Relaxed structures: Ti4C3N

One point defect at a time was put into Ti4C3N: N-on-C antisite (site 1 of 2); C vacancy (site 2 of 2). The perfect cell has 32 atoms. Its lattice was held, and the atoms relaxed.

A neutral N-on-C antisite (site 1 of 2) in Ti4C3N (R-3m), 32-atom cell, relaxed in PBE (Quantum ESPRESSO):
{"group": "R3m", "cell": {"a": 6.1, "c": 29.848}, "sites": [["C", "3a", 0, 0, 0.2511], ["C", "3a", 0, 0, 0.4996], ["C", "9b", 0.0001, 0.5, 0.2511], ["C", "9b", 0.0003, 0.5001, 0.7489], ["C", "9b", 0.0007, 0.5004, 0.4998], ["N", "3a", 0, 0, 0.0007], ["N", "3a", 0, 0, 0.7486], ["N", "9b", 0.1671, 0.3342, 0.3336], ["Ti", "3a", 0, 0, 0.1253], ["Ti", "3a", 0, 0, 0.3755], ["Ti", "3a", 0, 0, 0.6244], ["Ti", "3a", 0, 0, 0.8747], ["Ti", "9b", 0.1667, 0.3334, 0.9575], ["Ti", "9b", 0.1667, 0.3335, 0.4587], ["Ti", "9b", 0.1668, 0.3336, 0.208], ["Ti", "9b", 0.1676, 0.3352, 0.7091]]}
